Relaxed structures: BaTaNO2

In BaTaNO2, every Ba atom was replaced by Ca or Pb. Each began in the structure of BaTaNO2, and the atoms and the lattice relaxed within its symmetry.

BaTaNO2 (Imma), unstable to distortion according to a learned potential, relaxed in HSE06 (VASP):
{"group": "Imma", "cell": {"a": 5.795, "b": 8.143, "c": 5.823}, "sites": [["Ba", "4a", 0, 0, 0], ["N", "4d", 0.25, 0.25, 0.75], ["O", "4b", 0, 0, 0.5], ["O", "4c", 0.25, 0.25, 0.25], ["Ta", "4e", 0, 0.25, 0.518]]}

CaTaNO2 (Imma), unstable to distortion according to a learned potential, relaxed in PBEsol (VASP):
{"group": "Imma", "cell": {"a": 5.686, "b": 7.889, "c": 5.702}, "sites": [["Ca", "4a", 0, 0, 0], ["N", "4d", 0.25, 0.25, 0.75], ["O", "4b", 0, 0, 0.5], ["O", "4c", 0.25, 0.25, 0.25], ["Ta", "4e", 0, 0.25, 0.516]]}

CaTaNO2 (Imma), unstable to distortion according to a learned potential, relaxed in r2SCAN (VASP):
{"group": "Imma", "cell": {"a": 5.697, "b": 7.911, "c": 5.712}, "sites": [["Ca", "4a", 0, 0, 0], ["N", "4d", 0.25, 0.25, 0.75], ["O", "4b", 0, 0, 0.5], ["O", "4c", 0.25, 0.25, 0.25], ["Ta", "4e", 0, 0.25, 0.5169]]}

PbTaNO2 (Imma), unstable to distortion according to a learned potential, relaxed in PBEsol (VASP):
{"group": "Imma", "cell": {"a": 5.769, "b": 7.97, "c": 5.781}, "sites": [["N", "4d", 0.25, 0.25, 0.75], ["O", "4b", 0, 0, 0.5], ["O", "4c", 0.25, 0.25, 0.25], ["Pb", "4a", 0, 0, 0], ["Ta", "4e", 0, 0.25, 0.5161]]}

PbTaNO2 (Imma), unstable to distortion according to a learned potential, relaxed in r2SCAN (VASP):
{"group": "Imma", "cell": {"a": 5.785, "b": 8.003, "c": 5.798}, "sites": [["N", "4d", 0.25, 0.25, 0.75], ["O", "4b", 0, 0, 0.5], ["O", "4c", 0.25, 0.25, 0.25], ["Pb", "4a", 0, 0, 0], ["Ta", "4e", 0, 0.25, 0.5172]]}

PbTaNO2 (Imma), held on the lattice of BaTaNO2, relaxed in HSE06 (VASP):
{"group": "Imma", "cell": {"a": 5.795, "b": 8.143, "c": 5.823}, "sites": [["N", "4d", 0.25, 0.25, 0.75], ["O", "4b", 0, 0, 0.5], ["O", "4c", 0.25, 0.25, 0.25], ["Pb", "4a", 0, 0, 0], ["Ta", "4e", 0, 0.25, 0.5174]]}

PbTaNO2 (Imma), held on the lattice of BaTaNO2, relaxed in PBEsol (VASP):
{"group": "Imma", "cell": {"a": 5.793, "b": 8.124, "c": 5.819}, "sites": [["N", "4d", 0.25, 0.25, 0.75], ["O", "4b", 0, 0, 0.5], ["O", "4c", 0.25, 0.25, 0.25], ["Pb", "4a", 0, 0, 0], ["Ta", "4e", 0, 0.25, 0.5163]]}

PbTaNO2 (Imma), held on the lattice of BaTaNO2, relaxed in r2SCAN (VASP):
{"group": "Imma", "cell": {"a": 5.817, "b": 8.173, "c": 5.844}, "sites": [["N", "4d", 0.25, 0.25, 0.75], ["O", "4b", 0, 0, 0.5], ["O", "4c", 0.25, 0.25, 0.25], ["Pb", "4a", 0, 0, 0], ["Ta", "4e", 0, 0.25, 0.5175]]}
